Relaxed structures: RuCuZn2

One point defect at a time was put into RuCuZn2: Cu vacancy; Zn vacancy; Ru vacancy. The perfect cell has 32 atoms. Its lattice was held, and the atoms relaxed.

A neutral Cu vacancy in RuCuZn2 (P4/mmm), 32-atom cell, relaxed in r2SCAN (VASP):
{"group": "I4/mmm", "cell": {"a": 7.932, "c": 13.181}, "sites": [["Cu", "2a", 0, 0, 0], ["Cu", "4c", 0, 0.5, 0], ["Cu", "4d", 0, 0.5, 0.25], ["Cu", "4e", 0, 0, 0.2516], ["Ru", "8f", 0.25, 0.25, 0.25], ["Ru", "8h", 0.2443, 0.2443, 0], ["Zn", "16n", 0, 0.2442, 0.3795], ["Zn", "16n", 0, 0.2507, 0.1266]]}

A neutral Cu vacancy in RuCuZn2 (P4/mmm), 32-atom cell, relaxed in PBEsol (VASP):
{"group": "I4/mmm", "cell": {"a": 7.877, "c": 13.184}, "sites": [["Cu", "2b", 0, 0, 0.5], ["Cu", "4c", 0, 0.5, 0], ["Cu", "4d", 0, 0.5, 0.25], ["Cu", "4e", 0, 0, 0.2486], ["Ru", "8f", 0.25, 0.25, 0.25], ["Ru", "8h", 0.2443, 0.2443, 0.5], ["Zn", "16n", 0, 0.2438, 0.1204], ["Zn", "16n", 0, 0.2508, 0.3734]]}

A neutral Zn vacancy in RuCuZn2 (P4/mmm), 32-atom cell, relaxed in r2SCAN (VASP):
{"group": "Immm", "cell": {"a": 7.932, "b": 7.932, "c": 13.181}, "sites": [["Cu", "8l", 0, 0.2404, 0.1204], ["Cu", "8l", 0, 0.2498, 0.3756], ["Ru", "8m", 0.2498, 0, 0.376], ["Ru", "8m", 0.25, 0.5, 0.3743], ["Zn", "2b", 0, 0.5, 0.5], ["Zn", "2c", 0, 0, 0.5], ["Zn", "2d", 0, 0.5, 0], ["Zn", "4i", 0, 0, 0.2493], ["Zn", "4j", 0, 0.5, 0.249], ["Zn", "8k", 0.25, 0.25, 0.25], ["Zn", "8n", 0.2473, 0.2458, 0]]}

A neutral Zn vacancy in RuCuZn2 (P4/mmm), 32-atom cell, relaxed in PBEsol (VASP):
{"group": "Immm", "cell": {"a": 7.877, "b": 7.877, "c": 13.184}, "sites": [["Cu", "8l", 0, 0.2405, 0.1204], ["Cu", "8l", 0, 0.2499, 0.3756], ["Ru", "8m", 0.2493, 0, 0.1254], ["Ru", "8m", 0.25, 0, 0.376], ["Zn", "2b", 0, 0.5, 0.5], ["Zn", "2c", 0, 0, 0.5], ["Zn", "2d", 0, 0.5, 0], ["Zn", "4i", 0, 0, 0.2496], ["Zn", "4j", 0, 0.5, 0.2493], ["Zn", "8k", 0.25, 0.25, 0.25], ["Zn", "8n", 0.2472, 0.246, 0]]}

A neutral Ru vacancy in RuCuZn2 (P4/mmm), 32-atom cell, relaxed in r2SCAN (VASP):
{"group": "I4/mmm", "cell": {"a": 7.932, "c": 13.181}, "sites": [["Cu", "8f", 0.25, 0.25, 0.25], ["Cu", "8h", 0.2449, 0.2449, 0.5], ["Ru", "2b", 0, 0, 0.5], ["Ru", "4c", 0, 0.5, 0], ["Ru", "4d", 0, 0.5, 0.25], ["Ru", "4e", 0, 0, 0.2508], ["Zn", "16n", 0, 0.2419, 0.1203], ["Zn", "16n", 0, 0.2516, 0.374]]}

A neutral Ru vacancy in RuCuZn2 (P4/mmm), 32-atom cell, relaxed in PBEsol (VASP):
{"group": "I4/mmm", "cell": {"a": 7.877, "c": 13.184}, "sites": [["Cu", "8f", 0.25, 0.25, 0.25], ["Cu", "8h", 0.2445, 0.2445, 0.5], ["Ru", "2b", 0, 0, 0.5], ["Ru", "4c", 0, 0.5, 0], ["Ru", "4d", 0, 0.5, 0.25], ["Ru", "4e", 0, 0, 0.251], ["Zn", "16n", 0, 0.2415, 0.1202], ["Zn", "16n", 0, 0.2516, 0.374]]}
